Relaxed structures: Hf3N

In Hf3N, a fraction x of the Hf atoms was replaced by Zr. Every composition used one cell of 8 atoms with 6 of these sites, and the atoms and the lattice relaxed.

Hf3N (P6322), relaxed in OFR2 (VASP):
{"group": "P6_322", "cell": {"a": 5.524, "c": 5.154}, "sites": [["Hf", "6g", 0, 0.3457, 0.5], ["N", "2d", "1/3", "2/3", 0.75]]}

Hf3N (P6322), relaxed in r2SCAN+SOC (our DFT code):
{"group": "P6_322", "cell": {"a": 5.558, "c": 5.18}, "sites": [["Hf", "6g", 0, 0.3462, 0.5], ["N", "2d", "1/3", "2/3", 0.75]]}

Hf3N (P6322), relaxed in HSE12s (our DFT code):
{"group": "P6_322", "cell": {"a": 5.578, "c": 5.192}, "sites": [["Hf", "6g", 0, 0.3475, 0.5], ["N", "2d", "1/3", "2/3", 0.75]]}

Hf2ZrN (C2), relaxed in PBEsol (our DFT code):
{"group": "C2", "cell": {"a": 5.559, "b": 9.585, "c": 5.179, "beta": 90.63}, "sites": [["Hf", "4c", 0.1513, 0.5008, 0.7488], ["Hf", "4c", 0.1718, 0.1728, 0.7508], ["N", "2a", 0, 0.6653, 0], ["N", "2b", 0, 0.3331, 0.5], ["Zr", "4c", 0.1735, 0.8272, 0.7505]]}

Hf2ZrN (C2), relaxed in HSE06 (our DFT code):
{"group": "C2", "cell": {"a": 5.609, "b": 9.675, "c": 5.216, "beta": 90.5}, "sites": [["Hf", "4c", 0.1505, 0.5008, 0.7494], ["Hf", "4c", 0.1725, 0.1734, 0.7506], ["N", "2a", 0, 0.6659, 0], ["N", "2b", 0, 0.3333, 0.5], ["Zr", "4c", 0.1744, 0.8263, 0.7503]]}

Hf2ZrN (C2), relaxed in HSE12s (our DFT code):
{"group": "C2", "cell": {"a": 5.611, "b": 9.679, "c": 5.214, "beta": 90.47}, "sites": [["Hf", "4c", 0.1502, 0.5007, 0.2494], ["Hf", "4c", 0.1727, 0.1736, 0.2506], ["N", "2a", 0, 0.3333, 0], ["N", "2b", 0, 0.6659, 0.5], ["Zr", "4c", 0.1745, 0.8261, 0.2503]]}

HfZr2N (C2), relaxed in PBEsol (our DFT code):
{"group": "C2", "cell": {"a": 5.559, "b": 9.685, "c": 5.199, "beta": 90.73}, "sites": [["Hf", "4c", 0.1736, 0.1744, 0.7501], ["N", "2a", 0, 0.6662, 0], ["N", "2b", 0, 0.332, 0.5], ["Zr", "4c", 0.155, 0.5008, 0.7486], ["Zr", "4c", 0.1753, 0.8257, 0.7511]]}

HfZr2N (C2), relaxed in OFR2 (VASP):
{"group": "C2", "cell": {"a": 5.572, "b": 9.729, "c": 5.215, "beta": 90.91}, "sites": [["Hf", "4c", 0.1739, 0.1745, 0.7499], ["N", "2a", 0, 0.666, 0], ["N", "2b", 0, 0.3315, 0.5], ["Zr", "4c", 0.1562, 0.5009, 0.7485], ["Zr", "4c", 0.1756, 0.8258, 0.7514]]}

HfZr2N (C2), relaxed in r2SCAN+SOC (our DFT code):
{"group": "C2", "cell": {"a": 5.606, "b": 9.787, "c": 5.243, "beta": 90.82}, "sites": [["Hf", "4c", 0.174, 0.1748, 0.7499], ["N", "2a", 0, 0.6661, 0], ["N", "2b", 0, 0.3318, 0.5], ["Zr", "4c", 0.155, 0.501, 0.7486], ["Zr", "4c", 0.176, 0.8252, 0.7513]]}

HfZr2N (C2), relaxed in HSE06 (our DFT code):
{"group": "C2", "cell": {"a": 5.605, "b": 9.759, "c": 5.239, "beta": 90.55}, "sites": [["Hf", "4c", 0.174, 0.1747, 0.75], ["N", "2a", 0, 0.6664, 0], ["N", "2b", 0, 0.3325, 0.5], ["Zr", "4c", 0.1532, 0.5008, 0.7489], ["Zr", "4c", 0.1758, 0.8251, 0.7507]]}

HfZr2N (C2), relaxed in HSE12s (our DFT code):
{"group": "C2", "cell": {"a": 5.606, "b": 9.76, "c": 5.236, "beta": 90.51}, "sites": [["Hf", "4c", 0.1742, 0.1748, 0.7499], ["N", "2a", 0, 0.6664, 0], ["N", "2b", 0, 0.3325, 0.5], ["Zr", "4c", 0.1528, 0.5007, 0.749], ["Zr", "4c", 0.1759, 0.825, 0.7507]]}

HfZr2N (C2), relaxed in LDA (SIESTA):
{"group": "C2", "cell": {"a": 5.508, "b": 9.625, "c": 5.155, "beta": 91.01}, "sites": [["Hf", "4c", 0.1736, 0.1742, 0.2495], ["N", "2a", 0, 0.3317, 0], ["N", "2b", 0, 0.6658, 0.5], ["Zr", "4c", 0.1578, 0.5009, 0.2484], ["Zr", "4c", 0.1754, 0.8261, 0.2519]]}

HfZr5N2 (C2), relaxed in PBEsol (our DFT code):
{"group": "C2", "cell": {"a": 9.656, "b": 5.603, "c": 5.21, "beta": 90.44}, "sites": [["Hf", "2b", 0, 0.35, 0.5], ["N", "4c", 0.1661, 0.4991, 0.7478], ["Zr", "2a", 0, 0.6495, 0], ["Zr", "4c", 0.1732, 0.1739, 0.0004], ["Zr", "4c", 0.1737, 0.8273, 0.501]]}

HfZr5N2 (C2), relaxed in HSE06 (our DFT code):
{"group": "C2", "cell": {"a": 9.732, "b": 5.644, "c": 5.25, "beta": 90.32}, "sites": [["Hf", "2b", 0, 0.3503, 0.5], ["N", "4c", 0.1662, 0.4994, 0.7482], ["Zr", "2a", 0, 0.6488, 0], ["Zr", "4c", 0.1739, 0.1746, 0.0004], ["Zr", "4c", 0.1745, 0.8264, 0.5006]]}

HfZr5N2 (C2), relaxed in HSE12s (our DFT code):
{"group": "C2", "cell": {"a": 9.732, "b": 5.644, "c": 5.246, "beta": 90.3}, "sites": [["Hf", "2b", 0, 0.3507, 0.5], ["N", "4c", 0.1663, 0.4994, 0.7483], ["Zr", "2a", 0, 0.6486, 0], ["Zr", "4c", 0.1741, 0.1747, 0.0003], ["Zr", "4c", 0.1746, 0.8262, 0.5006]]}

Zr3N (P6322), relaxed in HSE12s (our DFT code):
{"group": "P6_322", "cell": {"a": 5.643, "c": 5.255}, "sites": [["N", "2d", "1/3", "2/3", 0.75], ["Zr", "6g", 0, 0.3499, 0.5]]}
